Relaxed structures: Sr4In2Zn6Sn3Ge5

Biaxial strain was applied to Sr4In2Zn6Sn3Ge5 in the (001) plane. Positive strain is tensile. Indices refer to the conventional cell of the ordered crystal (Fmm2). On the tetragonal axes of the simpler crystal in which Ge and Sn aren't told apart, (001) is of the type {001}. The atoms and the rest of the lattice relaxed, so that the only stress is the imposed one.

Sr4In2Zn6Sn3Ge5 (Fmm2), relaxed in r2SCAN+rVV10:
{"group": "Fmm2", "cell": {"a": 9.122, "b": 9.218, "c": 21.66}, "sites": [["Ge", "4a", 0, 0, 0.3201], ["Ge", "8b", 0.25, 0.25, 0.1795], ["Ge", "8d", 0.2477, 0, 0.5014], ["In", "8d", 0.2402, 0, 0.247], ["Sn", "4a", 0, 0, 0.8196], ["Sn", "8c", 0, 0.2459, 0.5007], ["Sr", "4a", 0, 0, 0.1189], ["Sr", "4a", 0, 0, 0.6247], ["Sr", "8b", 0.25, 0.25, 0.3787], ["Zn", "4a", 0, 0, 0.4339], ["Zn", "4a", 0, 0, 0.9401], ["Zn", "8b", 0.25, 0.25, 0.0663], ["Zn", "8c", 0, 0.243, 0.2477]]}

Sr4In2Zn6Sn3Ge5 (Fmm2), -1.5% biaxial strain in the (001) plane, relaxed in r2SCAN:
{"group": "Fmm2", "cell": {"a": 9.027, "b": 9.133, "c": 21.944}, "sites": [["Ge", "4a", 0, 0, 0.6795], ["Ge", "8b", 0.25, 0.25, 0.3209], ["Ge", "8d", 0.248, 0, 0.4986], ["In", "8d", 0.2402, 0, 0.753], ["Sn", "4a", 0, 0, 0.18], ["Sn", "8c", 0, 0.246, 0.4992], ["Sr", "4a", 0, 0, 0.3757], ["Sr", "4a", 0, 0, 0.881], ["Sr", "8b", 0.25, 0.25, 0.1209], ["Zn", "4a", 0, 0, 0.0604], ["Zn", "4a", 0, 0, 0.5664], ["Zn", "8b", 0.25, 0.25, 0.4333], ["Zn", "8c", 0, 0.2434, 0.7525]]}

Sr4In2Zn6Sn3Ge5 (Fmm2), -1.5% biaxial strain in the (001) plane, relaxed in PBEsol:
{"group": "Fmm2", "cell": {"a": 8.905, "b": 9.11, "c": 21.797}, "sites": [["Ge", "4a", 0, 0, 0.3211], ["Ge", "8b", 0.25, 0.25, 0.1792], ["Ge", "8d", 0.2479, 0, 0.5019], ["In", "8d", 0.2398, 0, 0.2464], ["Sn", "4a", 0, 0, 0.8202], ["Sn", "8c", 0, 0.2462, 0.5004], ["Sr", "4a", 0, 0, 0.1191], ["Sr", "4a", 0, 0, 0.6244], ["Sr", "8b", 0.25, 0.25, 0.378], ["Zn", "4a", 0, 0, 0.4338], ["Zn", "4a", 0, 0, 0.9395], ["Zn", "8b", 0.25, 0.25, 0.0672], ["Zn", "8c", 0, 0.2435, 0.2478]]}

Sr4In2Zn6Sn3Ge5 (Fmm2), -1.5% biaxial strain in the (001) plane, relaxed in r2SCAN+rVV10:
{"group": "Fmm2", "cell": {"a": 8.988, "b": 9.076, "c": 21.839}, "sites": [["Ge", "4a", 0, 0, 0.3206], ["Ge", "8b", 0.25, 0.25, 0.1789], ["Ge", "8d", 0.248, 0, 0.5013], ["In", "8d", 0.2402, 0, 0.2471], ["Sn", "4a", 0, 0, 0.82], ["Sn", "8c", 0, 0.2461, 0.5008], ["Sr", "4a", 0, 0, 0.1192], ["Sr", "4a", 0, 0, 0.6244], ["Sr", "8b", 0.25, 0.25, 0.379], ["Zn", "4a", 0, 0, 0.4336], ["Zn", "4a", 0, 0, 0.9395], ["Zn", "8b", 0.25, 0.25, 0.0667], ["Zn", "8c", 0, 0.2434, 0.2475]]}

Sr4In2Zn6Sn3Ge5 (Fmm2), -1.5% biaxial strain in the (001) plane, relaxed in HSE06:
{"group": "Fmm2", "cell": {"a": 9.058, "b": 9.161, "c": 22.107}, "sites": [["Ge", "4a", 0, 0, 0.1801], ["Ge", "8b", 0.25, 0.25, 0.3206], ["Ge", "8d", 0.2476, 0, 0.9987], ["In", "8d", 0.2411, 0, 0.2528], ["Sn", "4a", 0, 0, 0.6799], ["Sn", "8c", 0, 0.2458, 0.9992], ["Sr", "4a", 0, 0, 0.3812], ["Sr", "4a", 0, 0, 0.8761], ["Sr", "8b", 0.25, 0.25, 0.1207], ["Zn", "4a", 0, 0, 0.067], ["Zn", "4a", 0, 0, 0.5607], ["Zn", "8b", 0.25, 0.25, 0.4329], ["Zn", "8c", 0, 0.244, 0.2525]]}

Sr4In2Zn6Sn3Ge5 (Fmm2), -0.75% biaxial strain in the (001) plane, relaxed in r2SCAN:
{"group": "Fmm2", "cell": {"a": 9.096, "b": 9.202, "c": 21.857}, "sites": [["Ge", "4a", 0, 0, 0.3203], ["Ge", "8b", 0.25, 0.25, 0.1793], ["Ge", "8d", 0.2479, 0, 0.5014], ["In", "8d", 0.2402, 0, 0.247], ["Sn", "4a", 0, 0, 0.8198], ["Sn", "8c", 0, 0.2459, 0.5007], ["Sr", "4a", 0, 0, 0.1188], ["Sr", "4a", 0, 0, 0.6244], ["Sr", "8b", 0.25, 0.25, 0.3789], ["Zn", "4a", 0, 0, 0.4338], ["Zn", "4a", 0, 0, 0.9399], ["Zn", "8b", 0.25, 0.25, 0.0666], ["Zn", "8c", 0, 0.2432, 0.2476]]}

Sr4In2Zn6Sn3Ge5 (Fmm2), -0.75% biaxial strain in the (001) plane, relaxed in PBEsol:
{"group": "Fmm2", "cell": {"a": 8.973, "b": 9.179, "c": 21.702}, "sites": [["Ge", "4a", 0, 0, 0.6791], ["Ge", "8b", 0.25, 0.25, 0.3206], ["Ge", "8d", 0.2478, 0, 0.4981], ["In", "8d", 0.2398, 0, 0.7536], ["Sn", "4a", 0, 0, 0.1799], ["Sn", "8c", 0, 0.2461, 0.4996], ["Sr", "4a", 0, 0, 0.3755], ["Sr", "4a", 0, 0, 0.881], ["Sr", "8b", 0.25, 0.25, 0.122], ["Zn", "4a", 0, 0, 0.0601], ["Zn", "4a", 0, 0, 0.566], ["Zn", "8b", 0.25, 0.25, 0.4331], ["Zn", "8c", 0, 0.2432, 0.7522]]}

Sr4In2Zn6Sn3Ge5 (Fmm2), -0.75% biaxial strain in the (001) plane, relaxed in r2SCAN+rVV10:
{"group": "Fmm2", "cell": {"a": 9.056, "b": 9.145, "c": 21.751}, "sites": [["Ge", "4a", 0, 0, 0.3204], ["Ge", "8b", 0.25, 0.25, 0.1792], ["Ge", "8d", 0.2479, 0, 0.5014], ["In", "8d", 0.2402, 0, 0.247], ["Sn", "4a", 0, 0, 0.8198], ["Sn", "8c", 0, 0.246, 0.5008], ["Sr", "4a", 0, 0, 0.119], ["Sr", "4a", 0, 0, 0.6245], ["Sr", "8b", 0.25, 0.25, 0.3789], ["Zn", "4a", 0, 0, 0.4337], ["Zn", "4a", 0, 0, 0.9398], ["Zn", "8b", 0.25, 0.25, 0.0665], ["Zn", "8c", 0, 0.2432, 0.2476]]}

Sr4In2Zn6Sn3Ge5 (Fmm2), -0.75% biaxial strain in the (001) plane, relaxed in HSE06:
{"group": "Fmm2", "cell": {"a": 9.127, "b": 9.231, "c": 22.026}, "sites": [["Ge", "4a", 0, 0, 0.1804], ["Ge", "8b", 0.25, 0.25, 0.3204], ["Ge", "8d", 0.2474, 0, 0.9986], ["In", "8d", 0.2411, 0, 0.2529], ["Sn", "4a", 0, 0, 0.6801], ["Sn", "8c", 0, 0.2457, 0.9993], ["Sr", "4a", 0, 0, 0.3814], ["Sr", "4a", 0, 0, 0.876], ["Sr", "8b", 0.25, 0.25, 0.1208], ["Zn", "4a", 0, 0, 0.0669], ["Zn", "4a", 0, 0, 0.5604], ["Zn", "8b", 0.25, 0.25, 0.433], ["Zn", "8c", 0, 0.2438, 0.2524]]}

Sr4In2Zn6Sn3Ge5 (Fmm2), +0.75% biaxial strain in the (001) plane, relaxed in r2SCAN:
{"group": "Fmm2", "cell": {"a": 9.233, "b": 9.341, "c": 21.685}, "sites": [["Ge", "4a", 0, 0, 0.6803], ["Ge", "8b", 0.25, 0.25, 0.3201], ["Ge", "8d", 0.2475, 0, 0.4985], ["In", "8d", 0.2402, 0, 0.7531], ["Sn", "4a", 0, 0, 0.1806], ["Sn", "8c", 0, 0.2457, 0.4993], ["Sr", "4a", 0, 0, 0.3754], ["Sr", "4a", 0, 0, 0.8814], ["Sr", "8b", 0.25, 0.25, 0.1213], ["Zn", "4a", 0, 0, 0.0595], ["Zn", "4a", 0, 0, 0.566], ["Zn", "8b", 0.25, 0.25, 0.4338], ["Zn", "8c", 0, 0.2429, 0.7523]]}

Sr4In2Zn6Sn3Ge5 (Fmm2), +0.75% biaxial strain in the (001) plane, relaxed in PBEsol:
{"group": "Fmm2", "cell": {"a": 9.108, "b": 9.318, "c": 21.509}, "sites": [["Ge", "4a", 0, 0, 0.3204], ["Ge", "8b", 0.25, 0.25, 0.18], ["Ge", "8d", 0.2474, 0, 0.5021], ["In", "8d", 0.2399, 0, 0.2464], ["Sn", "4a", 0, 0, 0.8197], ["Sn", "8c", 0, 0.246, 0.5003], ["Sr", "4a", 0, 0, 0.1186], ["Sr", "4a", 0, 0, 0.6246], ["Sr", "8b", 0.25, 0.25, 0.3777], ["Zn", "4a", 0, 0, 0.4344], ["Zn", "4a", 0, 0, 0.9407], ["Zn", "8b", 0.25, 0.25, 0.0664], ["Zn", "8c", 0, 0.2428, 0.2479]]}

Sr4In2Zn6Sn3Ge5 (Fmm2), +0.75% biaxial strain in the (001) plane, relaxed in r2SCAN+rVV10:
{"group": "Fmm2", "cell": {"a": 9.193, "b": 9.284, "c": 21.575}, "sites": [["Ge", "4a", 0, 0, 0.1802], ["Ge", "8b", 0.25, 0.25, 0.3202], ["Ge", "8d", 0.2476, 0, 0.9986], ["In", "8d", 0.2402, 0, 0.253], ["Sn", "4a", 0, 0, 0.6806], ["Sn", "8c", 0, 0.2458, 0.9993], ["Sr", "4a", 0, 0, 0.3812], ["Sr", "4a", 0, 0, 0.8752], ["Sr", "8b", 0.25, 0.25, 0.1214], ["Zn", "4a", 0, 0, 0.066], ["Zn", "4a", 0, 0, 0.5596], ["Zn", "8b", 0.25, 0.25, 0.4338], ["Zn", "8c", 0, 0.2428, 0.2523]]}

Sr4In2Zn6Sn3Ge5 (Fmm2), +0.75% biaxial strain in the (001) plane, relaxed in HSE06:
{"group": "Fmm2", "cell": {"a": 9.265, "b": 9.37, "c": 21.865}, "sites": [["Ge", "4a", 0, 0, 0.1809], ["Ge", "8b", 0.25, 0.25, 0.3198], ["Ge", "8d", 0.247, 0, 0.9986], ["In", "8d", 0.2411, 0, 0.2529], ["Sn", "4a", 0, 0, 0.6805], ["Sn", "8c", 0, 0.2454, 0.9994], ["Sr", "4a", 0, 0, 0.3817], ["Sr", "4a", 0, 0, 0.8758], ["Sr", "8b", 0.25, 0.25, 0.121], ["Zn", "4a", 0, 0, 0.0667], ["Zn", "4a", 0, 0, 0.5599], ["Zn", "8b", 0.25, 0.25, 0.4333], ["Zn", "8c", 0, 0.2435, 0.2523]]}

Sr4In2Zn6Sn3Ge5 (Fmm2), +1.5% biaxial strain in the (001) plane, relaxed in r2SCAN:
{"group": "Fmm2", "cell": {"a": 9.302, "b": 9.411, "c": 21.592}, "sites": [["Ge", "4a", 0, 0, 0.3194], ["Ge", "8b", 0.25, 0.25, 0.1802], ["Ge", "8d", 0.2473, 0, 0.5016], ["In", "8d", 0.2403, 0, 0.2469], ["Sn", "4a", 0, 0, 0.8192], ["Sn", "8c", 0, 0.2456, 0.5006], ["Sr", "4a", 0, 0, 0.1184], ["Sr", "4a", 0, 0, 0.6248], ["Sr", "8b", 0.25, 0.25, 0.3787], ["Zn", "4a", 0, 0, 0.4342], ["Zn", "4a", 0, 0, 0.9408], ["Zn", "8b", 0.25, 0.25, 0.066], ["Zn", "8c", 0, 0.2427, 0.2477]]}

Sr4In2Zn6Sn3Ge5 (Fmm2), +1.5% biaxial strain in the (001) plane, relaxed in PBEsol:
{"group": "Fmm2", "cell": {"a": 9.176, "b": 9.388, "c": 21.397}, "sites": [["Ge", "4a", 0, 0, 0.3201], ["Ge", "8b", 0.25, 0.25, 0.1803], ["Ge", "8d", 0.2472, 0, 0.5022], ["In", "8d", 0.2399, 0, 0.2464], ["Sn", "4a", 0, 0, 0.8195], ["Sn", "8c", 0, 0.2459, 0.5002], ["Sr", "4a", 0, 0, 0.1185], ["Sr", "4a", 0, 0, 0.6248], ["Sr", "8b", 0.25, 0.25, 0.3776], ["Zn", "4a", 0, 0, 0.4347], ["Zn", "4a", 0, 0, 0.9411], ["Zn", "8b", 0.25, 0.25, 0.0661], ["Zn", "8c", 0, 0.2426, 0.2479]]}

Sr4In2Zn6Sn3Ge5 (Fmm2), +1.5% biaxial strain in the (001) plane, relaxed in r2SCAN+rVV10:
{"group": "Fmm2", "cell": {"a": 9.261, "b": 9.353, "c": 21.483}, "sites": [["Ge", "4a", 0, 0, 0.3195], ["Ge", "8b", 0.25, 0.25, 0.1801], ["Ge", "8d", 0.2474, 0, 0.5015], ["In", "8d", 0.2402, 0, 0.247], ["Sn", "4a", 0, 0, 0.8192], ["Sn", "8c", 0, 0.2457, 0.5007], ["Sr", "4a", 0, 0, 0.1187], ["Sr", "4a", 0, 0, 0.6249], ["Sr", "8b", 0.25, 0.25, 0.3785], ["Zn", "4a", 0, 0, 0.4342], ["Zn", "4a", 0, 0, 0.9407], ["Zn", "8b", 0.25, 0.25, 0.066], ["Zn", "8c", 0, 0.2426, 0.2478]]}

Sr4In2Zn6Sn3Ge5 (Fmm2), +1.5% biaxial strain in the (001) plane, relaxed in HSE06:
{"group": "Fmm2", "cell": {"a": 9.334, "b": 9.44, "c": 21.78}, "sites": [["Ge", "4a", 0, 0, 0.1813], ["Ge", "8b", 0.25, 0.25, 0.3195], ["Ge", "8d", 0.2467, 0, 0.9985], ["In", "8d", 0.2412, 0, 0.2529], ["Sn", "4a", 0, 0, 0.6807], ["Sn", "8c", 0, 0.2452, 0.9994], ["Sr", "4a", 0, 0, 0.3818], ["Sr", "4a", 0, 0, 0.8757], ["Sr", "8b", 0.25, 0.25, 0.1211], ["Zn", "4a", 0, 0, 0.0667], ["Zn", "4a", 0, 0, 0.5596], ["Zn", "8b", 0.25, 0.25, 0.4335], ["Zn", "8c", 0, 0.2433, 0.2523]]}

Sr4In2Zn6Sn3Ge5 (Fmm2), +1.5% biaxial strain in the (001) plane, other dimensions held, relaxed in r2SCAN:
{"group": "Fmm2", "cell": {"a": 9.302, "b": 9.411, "c": 21.769}, "sites": [["Ge", "4a", 0, 0, 0.3195], ["Ge", "8b", 0.25, 0.25, 0.18], ["Ge", "8d", 0.2475, 0, 0.5015], ["In", "8d", 0.2402, 0, 0.2469], ["Sn", "4a", 0, 0, 0.8193], ["Sn", "8c", 0, 0.2457, 0.5007], ["Sr", "4a", 0, 0, 0.1183], ["Sr", "4a", 0, 0, 0.6246], ["Sr", "8b", 0.25, 0.25, 0.3788], ["Zn", "4a", 0, 0, 0.4341], ["Zn", "4a", 0, 0, 0.9406], ["Zn", "8b", 0.25, 0.25, 0.0661], ["Zn", "8c", 0, 0.2428, 0.2477]]}

Sr4In2Zn6Sn3Ge5 (Fmm2), +1.5% biaxial strain in the (001) plane, other dimensions held, relaxed in PBEsol:
{"group": "Fmm2", "cell": {"a": 9.176, "b": 9.388, "c": 21.607}, "sites": [["Ge", "4a", 0, 0, 0.3202], ["Ge", "8b", 0.25, 0.25, 0.1801], ["Ge", "8d", 0.2474, 0, 0.5021], ["In", "8d", 0.2399, 0, 0.2464], ["Sn", "4a", 0, 0, 0.8196], ["Sn", "8c", 0, 0.2459, 0.5003], ["Sr", "4a", 0, 0, 0.1185], ["Sr", "4a", 0, 0, 0.6246], ["Sr", "8b", 0.25, 0.25, 0.3779], ["Zn", "4a", 0, 0, 0.4345], ["Zn", "4a", 0, 0, 0.9408], ["Zn", "8b", 0.25, 0.25, 0.0663], ["Zn", "8c", 0, 0.2428, 0.2478]]}

Sr4In2Zn6Sn3Ge5 (Fmm2), +1.5% biaxial strain in the (001) plane, other dimensions held, relaxed in r2SCAN+rVV10:
{"group": "Fmm2", "cell": {"a": 9.261, "b": 9.353, "c": 21.664}, "sites": [["Ge", "4a", 0, 0, 0.3196], ["Ge", "8b", 0.25, 0.25, 0.1799], ["Ge", "8d", 0.2476, 0, 0.5015], ["In", "8d", 0.2402, 0, 0.247], ["Sn", "4a", 0, 0, 0.8193], ["Sn", "8c", 0, 0.2457, 0.5007], ["Sr", "4a", 0, 0, 0.1186], ["Sr", "4a", 0, 0, 0.6248], ["Sr", "8b", 0.25, 0.25, 0.3787], ["Zn", "4a", 0, 0, 0.4341], ["Zn", "4a", 0, 0, 0.9405], ["Zn", "8b", 0.25, 0.25, 0.0661], ["Zn", "8c", 0, 0.2428, 0.2477]]}

Sr4In2Zn6Sn3Ge5 (Fmm2), +1.5% biaxial strain in the (001) plane, other dimensions held, relaxed in HSE06:
{"group": "Fmm2", "cell": {"a": 9.334, "b": 9.44, "c": 21.949}, "sites": [["Ge", "4a", 0, 0, 0.1811], ["Ge", "8b", 0.25, 0.25, 0.3197], ["Ge", "8d", 0.2469, 0, 0.9985], ["In", "8d", 0.2411, 0, 0.2529], ["Sn", "4a", 0, 0, 0.6806], ["Sn", "8c", 0, 0.2453, 0.9994], ["Sr", "4a", 0, 0, 0.3819], ["Sr", "4a", 0, 0, 0.8758], ["Sr", "8b", 0.25, 0.25, 0.1209], ["Zn", "4a", 0, 0, 0.0667], ["Zn", "4a", 0, 0, 0.5597], ["Zn", "8b", 0.25, 0.25, 0.4334], ["Zn", "8c", 0, 0.2435, 0.2523]]}
